Relaxed structures: CoPt4

One point defect at a time was put into CoPt4: Co vacancy; Pt-on-Co antisite; Pt vacancy (next to 12 Pt). The perfect cell has 25 atoms. Its lattice was held, and the atoms relaxed.

A neutral Co vacancy in CoPt4 (I4/mmm), 25-atom cell, spin-polarized, relaxed in r2SCAN:
{"group": "I4/m", "cell": {"a": 6.109, "c": 19.463}, "sites": [["Co", "8h", 0.0929, 0.2876, 0.5], ["Pt", "4e", 0, 0, 0.1951], ["Pt", "4e", 0, 0, 0.4057], ["Pt", "16i", 0.0969, 0.2966, 0.0884], ["Pt", "16i", 0.1019, 0.3006, 0.3024]]}

A neutral Co vacancy in CoPt4 (I4/mmm), 25-atom cell, spin-polarized, relaxed in PBEsol:
{"group": "I4/m", "cell": {"a": 6.087, "c": 19.183}, "sites": [["Co", "8h", 0.0931, 0.2869, 0.5], ["Pt", "4e", 0, 0, 0.1954], ["Pt", "4e", 0, 0, 0.4059], ["Pt", "16i", 0.096, 0.2966, 0.0883], ["Pt", "16i", 0.1018, 0.3006, 0.3028]]}

A neutral Pt-on-Co antisite in CoPt4 (I4/mmm), 25-atom cell, spin-polarized, relaxed in r2SCAN:
{"group": "I4/m", "cell": {"a": 6.109, "c": 19.463}, "sites": [["Co", "8h", 0.0975, 0.2959, 0.5], ["Pt", "2a", 0, 0, 0], ["Pt", "4e", 0, 0, 0.198], ["Pt", "4e", 0, 0, 0.4084], ["Pt", "16i", 0.099, 0.2998, 0.3019], ["Pt", "16i", 0.1021, 0.3044, 0.0937]]}

A neutral Pt-on-Co antisite in CoPt4 (I4/mmm), 25-atom cell, spin-polarized, relaxed in PBEsol:
{"group": "I4/m", "cell": {"a": 6.087, "c": 19.183}, "sites": [["Co", "8h", 0.0956, 0.2938, 0.5], ["Pt", "2a", 0, 0, 0], ["Pt", "4e", 0, 0, 0.1974], ["Pt", "4e", 0, 0, 0.408], ["Pt", "16i", 0.0993, 0.2996, 0.302], ["Pt", "16i", 0.1021, 0.3044, 0.0933]]}

A neutral Pt vacancy (next to 12 Pt) in CoPt4 (I4/mmm), 25-atom cell, spin-polarized, relaxed in r2SCAN:
{"group": "I4", "cell": {"a": 6.109, "c": 19.463}, "sites": [["Co", "2a", 0, 0, 0.6014], ["Co", "8c", 0.1009, 0.3, 0.1005], ["Pt", "2a", 0, 0, 0.0071], ["Pt", "2a", 0, 0, 0.1933], ["Pt", "2a", 0, 0, 0.4012], ["Pt", "8c", 0.0983, 0.2962, 0.8996], ["Pt", "8c", 0.0993, 0.2981, 0.6939], ["Pt", "8c", 0.1017, 0.2995, 0.5079], ["Pt", "8c", 0.1038, 0.3048, 0.298]]}

A neutral Pt vacancy (next to 12 Pt) in CoPt4 (I4/mmm), 25-atom cell, spin-polarized, relaxed in PBEsol:
{"group": "I4", "cell": {"a": 6.087, "c": 19.183}, "sites": [["Co", "2a", 0, 0, 0.6011], ["Co", "8c", 0.1013, 0.2989, 0.1005], ["Pt", "2a", 0, 0, 0.0076], ["Pt", "2a", 0, 0, 0.1935], ["Pt", "2a", 0, 0, 0.4011], ["Pt", "8c", 0.0978, 0.2965, 0.9001], ["Pt", "8c", 0.0989, 0.2979, 0.6933], ["Pt", "8c", 0.1018, 0.2998, 0.5084], ["Pt", "8c", 0.1049, 0.305, 0.2976]]}
